Ba2Zr2Se3Te3 (P-6m2)

The starting structure is that of BaZrSe3 (P6_3/mmc), with half of the Se replaced by Te in one ordered arrangement.

GPAW relaxed the cell in PBE, with GPAW's PBE PAW data sets, plane waves to 550 eV, Gaussian smearing of 0.1 eV. A copy was also relaxed with the machine-learned potential MACE-MPA-0 and BLYP (VASP).

Computing times, on virtual CPUs of a shared server
Method | k-points | One run
PBE (GPAW) | 5×5×5 | 2.4 min on 2 CPUs
BLYP (VASP) | 5×5×5 | not given
r2SCAN (VASP) | 5×5×5 | not given
MACE-MPA-0 | n/a | under 1 s on 1 CPU
One run is the wall time to compute the 10-atom cell from scratch, at fixed geometry with those k-points, plus any analysis of its bands, orbitals and charges, which differs between methods.

A machine-learned potential finds that this structure, once disturbed, distorts and gains at least 46 meV per atom. The density of states is a broadened average over interpolated bands, and can be 20% or more from the value at the Fermi level itself.

Property | Method and value
Formation energy (eV/atom) | PBE gives −1.374, MACE-MPA-0 gives −1.388, BLYP gives −1.411
Volume per atom (Å³) | PBE gives 32.28, MACE-MPA-0 gives 32.32, BLYP gives 35.37
Density of states at E_F (states/eV per atom) | PBE gives 0.33, BLYP gives 0.29

It has no band gap in PBE, and the states at the Fermi level are mainly Te p and Zr d.

At 0 K, MACE-MPA-0 finds it unstable, with imaginary vibration at the zone centre (down to 48i cm⁻¹).

The crystal is hexagonal, P-6m2 (No. 187), with a = 7.541 Å, c = 6.553 Å. Its sites are Se 3k (0.0033, 0.5016, 1/2); Zr 2i (2/3, 1/3, 0.261); Te 3j (0.3090, 0.1545, 0); Ba 1c (1/3, 2/3, 0), 1b (0, 0, 1/2).